Relaxed structures: Co4Ni3Ag

One point defect at a time was put into Co4Ni3Ag: Co vacancy (next to 4 Ag, 6 Co and 2 Ni); Ni vacancy (next to 2 Ag, 7 Co and 3 Ni); Ag vacancy. The perfect cell has 32 atoms. Its lattice was held, and the atoms relaxed.

Co4Ni3Ag (P2/m), spin-polarized, relaxed in r2SCAN:
{"group": "P2/m", "cell": {"a": 4.453, "b": 2.52, "c": 8.372, "beta": 100.81}, "sites": [["Ag", "1h", 0.5, 0.5, 0.5], ["Co", "1b", 0, 0.5, 0], ["Co", "1c", 0, 0, 0.5], ["Co", "2n", 0.2319, 0.5, 0.7551], ["Ni", "1d", 0.5, 0, 0], ["Ni", "2m", 0.2481, 0, 0.2341]]}

A neutral Co vacancy (next to 4 Ag, 6 Co and 2 Ni) in Co4Ni3Ag (P2/m), 32-atom cell, spin-polarized, relaxed in r2SCAN:
{"group": "C2/m", "cell": {"a": 8.905, "b": 10.078, "c": 8.714, "beta": 109.32}, "sites": [["Ag", "8j", 0.232, 0.1237, 0.501], ["Co", "2d", 0, 0.5, 0.5], ["Co", "4h", 0, 0.266, 0.5], ["Co", "8j", 0.0077, 0.3764, 0.7554], ["Co", "8j", 0.0165, 0.1263, 0.7591], ["Co", "8j", 0.2482, 0.3736, 0.9964], ["Ni", "2a", 0, 0, 0], ["Ni", "2b", 0, 0.5, 0], ["Ni", "4g", 0, 0.2511, 0], ["Ni", "4i", 0.24, 0.5, 0.2282], ["Ni", "4i", 0.2437, 0, 0.2381], ["Ni", "8j", 0.2412, 0.2479, 0.2356]]}

A neutral Co vacancy (next to 4 Ag, 6 Co and 2 Ni) in Co4Ni3Ag (P2/m), 32-atom cell, spin-polarized, relaxed in PBEsol:
{"group": "C2/m", "cell": {"a": 8.779, "b": 10.038, "c": 8.654, "beta": 109.51}, "sites": [["Ag", "8j", 0.2326, 0.1237, 0.5001], ["Co", "2d", 0, 0.5, 0.5], ["Co", "4h", 0, 0.2653, 0.5], ["Co", "8j", 0.0066, 0.3761, 0.7535], ["Co", "8j", 0.0157, 0.1261, 0.7606], ["Co", "8j", 0.2476, 0.3747, 0.9971], ["Ni", "2a", 0, 0, 0], ["Ni", "2b", 0, 0.5, 0], ["Ni", "4g", 0, 0.2489, 0], ["Ni", "4i", 0.2432, 0.5, 0.2303], ["Ni", "4i", 0.2456, 0, 0.2387], ["Ni", "8j", 0.2459, 0.2492, 0.2368]]}

A neutral Ni vacancy (next to 2 Ag, 7 Co and 3 Ni) in Co4Ni3Ag (P2/m), 32-atom cell, spin-polarized, relaxed in r2SCAN:
31
Lattice="-4.4527 5.0392 0.0231 -4.4527 -5.0392 0.0231 2.9254 0 8.2087" pbc="T T T"
Co -4.467 -1.255 0.046
Ni -6.693 0 0.034
Co -4.467 1.255 0.046
Ni -3.689 0 1.937
Ni -3.712 -2.545 1.958
Co -1.41 -1.255 1.994
Ni -8.151 0 1.99
Co -1.41 1.255 1.994
Ni -3.712 2.545 1.958
Co -5.88 -1.266 2.053
Co -5.88 1.266 2.053
Co -5.166 0 4.047
Co -5.186 -2.529 4.12
Ag -2.96 -1.268 4.119
Co -0.729 0 4.107
Ag -2.96 1.268 4.119
Co -5.186 2.529 4.12
Ag -2.934 -3.796 4.24
Ag -2.934 3.796 4.24
Co -4.598 -1.252 6.209
Co -0.159 -1.284 6.213
Co -4.598 1.252 6.209
Co -0.159 1.284 6.213
Ni -2.289 -2.484 6.341
Ni -2.295 0 6.317
Ni -2.289 2.484 6.341
Co -1.546 -3.805 8.195
Ni 0.671 -2.515 8.213
Ni 0.707 0 8.174
Ni 0.671 2.515 8.213
Co -1.546 3.805 8.195

A neutral Ni vacancy (next to 2 Ag, 7 Co and 3 Ni) in Co4Ni3Ag (P2/m), 32-atom cell, spin-polarized, relaxed in PBEsol:
31
Lattice="-4.3896 5.019 0.0099 -4.3896 -5.019 0.0099 2.908 0 8.1504" pbc="T T T"
Co -4.404 -1.244 0.031
Co -4.404 1.244 0.031
Ni -3.67 -2.537 1.933
Ni -3.652 0 1.924
Ni -3.67 2.537 1.933
Co -5.796 -1.26 2.015
Co -1.385 -1.247 1.97
Ni -8.045 0 1.975
Co -1.385 1.247 1.97
Co -5.796 1.26 2.015
Co -5.069 0 4.014
Co -5.088 -2.52 4.073
Ag -2.899 -1.263 4.075
Co -0.697 0 4.074
Ag -2.899 1.263 4.075
Co -5.088 2.52 4.073
Ag -2.871 -3.78 4.196
Ag -2.871 3.78 4.196
Co -4.532 -1.236 6.142
Co -4.532 1.236 6.142
Co -0.143 -1.277 6.163
Co -0.143 1.277 6.163
Ni -2.227 -2.476 6.273
Ni -2.226 0 6.251
Ni -2.227 2.476 6.273
Co -1.493 -3.795 8.128
Ni 0.693 -2.498 8.145
Ni 0.712 0 8.104
Ni 0.693 2.498 8.145
Co -1.493 3.795 8.128
Ni -3.703 0 8.161

A neutral Ag vacancy in Co4Ni3Ag (P2/m), 32-atom cell, spin-polarized, relaxed in r2SCAN:
{"group": "C2/m", "cell": {"a": 8.905, "b": 10.078, "c": 8.714, "beta": 109.32}, "sites": [["Ag", "2d", 0, 0.5, 0.5], ["Ag", "4h", 0, 0.232, 0.5], ["Co", "2a", 0, 0, 0], ["Co", "2b", 0, 0.5, 0], ["Co", "4g", 0, 0.2487, 0], ["Co", "4i", 0.2392, 0, 0.2436], ["Co", "4i", 0.2466, 0.5, 0.2532], ["Co", "8j", 0.2405, 0.2498, 0.2463], ["Co", "8j", 0.2477, 0.1215, 0.4969], ["Ni", "8j", 0.005, 0.3731, 0.7637], ["Ni", "8j", 0.0059, 0.1212, 0.7631], ["Ni", "8j", 0.2494, 0.3749, 0.0012]]}

A neutral Ag vacancy in Co4Ni3Ag (P2/m), 32-atom cell, spin-polarized, relaxed in PBEsol:
{"group": "C2/m", "cell": {"a": 8.779, "b": 10.038, "c": 8.654, "beta": 109.51}, "sites": [["Ag", "2d", 0, 0.5, 0.5], ["Ag", "4h", 0, 0.2344, 0.5], ["Co", "2a", 0, 0, 0], ["Co", "2b", 0, 0.5, 0], ["Co", "4g", 0, 0.2487, 0], ["Co", "4i", 0.2392, 0, 0.2436], ["Co", "4i", 0.2476, 0.5, 0.2532], ["Co", "8j", 0.2403, 0.2495, 0.2465], ["Co", "8j", 0.2468, 0.1199, 0.4982], ["Ni", "8j", 0.0027, 0.3734, 0.7628], ["Ni", "8j", 0.0038, 0.1214, 0.7615], ["Ni", "8j", 0.2493, 0.3749, 0.0009]]}
